Relaxed structures: WMo3Te8

A uniaxial stress strained WMo3Te8 along [001]. Positive strain is tensile. Indices refer to the conventional cell of the ordered crystal (Imm2). On the hexagonal axes of the simpler crystal in which Mo and W aren't told apart, [001] is of the type <10-10>. The atoms and the rest of the lattice relaxed, so that the only stress is the imposed one.

WMo3Te8 (Imm2), -0.75% uniaxial strain along [001], relaxed in rVV10:
{"group": "Imm2", "cell": {"a": 3.605, "b": 28.501, "c": 6.187}, "sites": [["Mo", "2a", 0, 0, 0.6679], ["Mo", "4d", 0, 0.25, 0.3328], ["Te", "4d", 0, 0.0642, 0.3336], ["Te", "4d", 0, 0.1859, 0.6669], ["Te", "4d", 0, 0.3142, 0.6669], ["Te", "4d", 0, 0.4357, 0.3327], ["W", "2b", 0, 0.5, 0.6663]]}

WMo3Te8 (Imm2), +0.75% uniaxial strain along [001], relaxed in rVV10:
{"group": "Imm2", "cell": {"a": 3.593, "b": 28.406, "c": 6.28}, "sites": [["Mo", "2a", 0, 0, 0.6679], ["Mo", "4d", 0, 0.25, 0.3331], ["Te", "4d", 0, 0.0641, 0.3346], ["Te", "4d", 0, 0.1859, 0.6658], ["Te", "4d", 0, 0.3141, 0.6657], ["Te", "4d", 0, 0.4357, 0.334], ["W", "2b", 0, 0.5, 0.6658]]}

WMo3Te8 (Imm2), +1.5% uniaxial strain along [001], relaxed in rVV10:
{"group": "Imm2", "cell": {"a": 3.587, "b": 28.358, "c": 6.327}, "sites": [["Mo", "2a", 0, 0, 0.6681], ["Mo", "4d", 0, 0.25, 0.333], ["Te", "4d", 0, 0.064, 0.3354], ["Te", "4d", 0, 0.1859, 0.665], ["Te", "4d", 0, 0.3141, 0.6649], ["Te", "4d", 0, 0.4358, 0.3348], ["W", "2b", 0, 0.5, 0.6659]]}

WMo3Te8 (Imm2), +1.5% uniaxial strain along [001], other dimensions held, relaxed in rVV10:
{"group": "Imm2", "cell": {"a": 3.599, "b": 28.451, "c": 6.327}, "sites": [["Mo", "2a", 0, 0, 0.6671], ["Mo", "4d", 0, 0.25, 0.334], ["Te", "4d", 0, 0.0638, 0.3339], ["Te", "4d", 0, 0.1862, 0.6663], ["Te", "4d", 0, 0.3138, 0.6663], ["Te", "4d", 0, 0.436, 0.3335], ["W", "2b", 0, 0.5, 0.6648]]}
